Relaxed structures: Al4NP2As

In Al4NP2As, every Al atom was replaced by B, Ga or In. Each began in the structure of Al4NP2As, and the atoms and the lattice relaxed within its symmetry.

Al4NP2As (P3m1), unstable to distortion according to a learned potential, relaxed in PBEsol (VASP):
{"group": "P3m1", "cell": {"a": 3.719, "c": 12.23}, "sites": [["Al", "1a", 0, 0, 0.2486], ["Al", "1a", 0, 0, 0.7798], ["Al", "1c", "2/3", "1/3", 0.5127], ["Al", "1c", "2/3", "1/3", 0.9682], ["As", "1c", "2/3", "1/3", 0.1682], ["N", "1a", 0, 0, 0.9336], ["P", "1a", 0, 0, 0.4422], ["P", "1c", "2/3", "1/3", 0.7066]]}

B4NP2As (P3m1), unstable to distortion according to a learned potential, relaxed in r2SCAN (VASP):
{"group": "P3m1", "cell": {"a": 3.11, "c": 10.287}, "sites": [["As", "1c", "2/3", "1/3", 0.1777], ["B", "1a", 0, 0, 0.2538], ["B", "1a", 0, 0, 0.7712], ["B", "1c", "2/3", "1/3", 0.5091], ["B", "1c", "2/3", "1/3", 0.9771], ["N", "1a", 0, 0, 0.9277], ["P", "1a", 0, 0, 0.4432], ["P", "1c", "2/3", "1/3", 0.7001]]}

B4NP2As (P3m1), unstable to distortion according to a learned potential, relaxed in PBEsol (VASP):
{"group": "P3m1", "cell": {"a": 3.1, "c": 10.272}, "sites": [["As", "1c", "2/3", "1/3", 0.1769], ["B", "1a", 0, 0, 0.2543], ["B", "1a", 0, 0, 0.772], ["B", "1c", "2/3", "1/3", 0.5096], ["B", "1c", "2/3", "1/3", 0.9758], ["N", "1a", 0, 0, 0.9279], ["P", "1a", 0, 0, 0.4433], ["P", "1c", "2/3", "1/3", 0.7003]]}

Ga4NP2As (P3m1), relaxed in r2SCAN (VASP):
{"group": "P3m1", "cell": {"a": 3.734, "c": 12.296}, "sites": [["As", "1c", "2/3", "1/3", 0.1732], ["Ga", "1a", 0, 0, 0.2514], ["Ga", "1a", 0, 0, 0.773], ["Ga", "1c", "2/3", "1/3", 0.5111], ["Ga", "1c", "2/3", "1/3", 0.9738], ["N", "1a", 0, 0, 0.9326], ["P", "1a", 0, 0, 0.4423], ["P", "1c", "2/3", "1/3", 0.7024]]}

Ga4NP2As (P3m1), relaxed in PBEsol (VASP):
{"group": "P3m1", "cell": {"a": 3.724, "c": 12.286}, "sites": [["As", "1c", "2/3", "1/3", 0.1725], ["Ga", "1a", 0, 0, 0.2521], ["Ga", "1a", 0, 0, 0.7736], ["Ga", "1c", "2/3", "1/3", 0.5116], ["Ga", "1c", "2/3", "1/3", 0.9724], ["N", "1a", 0, 0, 0.9329], ["P", "1a", 0, 0, 0.4425], ["P", "1c", "2/3", "1/3", 0.7025]]}

In4NP2As (P3m1), relaxed in r2SCAN (VASP):
{"group": "P3m1", "cell": {"a": 4.052, "c": 13.337}, "sites": [["As", "1c", "2/3", "1/3", 0.1722], ["In", "1a", 0, 0, 0.2509], ["In", "1a", 0, 0, 0.7724], ["In", "1c", "2/3", "1/3", 0.5112], ["In", "1c", "2/3", "1/3", 0.9739], ["N", "1a", 0, 0, 0.9353], ["P", "1a", 0, 0, 0.4418], ["P", "1c", "2/3", "1/3", 0.7023]]}

In4NP2As (P3m1), relaxed in PBEsol (VASP):
{"group": "P3m1", "cell": {"a": 4.028, "c": 13.326}, "sites": [["As", "1c", "2/3", "1/3", 0.1714], ["In", "1a", 0, 0, 0.2521], ["In", "1a", 0, 0, 0.7728], ["In", "1c", "2/3", "1/3", 0.512], ["In", "1c", "2/3", "1/3", 0.9722], ["N", "1a", 0, 0, 0.9354], ["P", "1a", 0, 0, 0.442], ["P", "1c", "2/3", "1/3", 0.7022]]}

Ga4NP2As (P3m1), held on the lattice of Al4NP2As, relaxed in r2SCAN (VASP):
{"group": "P3m1", "cell": {"a": 3.722, "c": 12.205}, "sites": [["As", "1c", "2/3", "1/3", 0.1731], ["Ga", "1a", 0, 0, 0.2512], ["Ga", "1a", 0, 0, 0.7731], ["Ga", "1c", "2/3", "1/3", 0.5109], ["Ga", "1c", "2/3", "1/3", 0.9736], ["N", "1a", 0, 0, 0.9333], ["P", "1a", 0, 0, 0.4423], ["P", "1c", "2/3", "1/3", 0.7025]]}

Ga4NP2As (P3m1), held on the lattice of Al4NP2As, relaxed in PBEsol (VASP):
{"group": "P3m1", "cell": {"a": 3.718, "c": 12.231}, "sites": [["As", "1c", "2/3", "1/3", 0.1725], ["Ga", "1a", 0, 0, 0.2519], ["Ga", "1a", 0, 0, 0.7735], ["Ga", "1c", "2/3", "1/3", 0.5114], ["Ga", "1c", "2/3", "1/3", 0.9724], ["N", "1a", 0, 0, 0.9332], ["P", "1a", 0, 0, 0.4425], ["P", "1c", "2/3", "1/3", 0.7026]]}
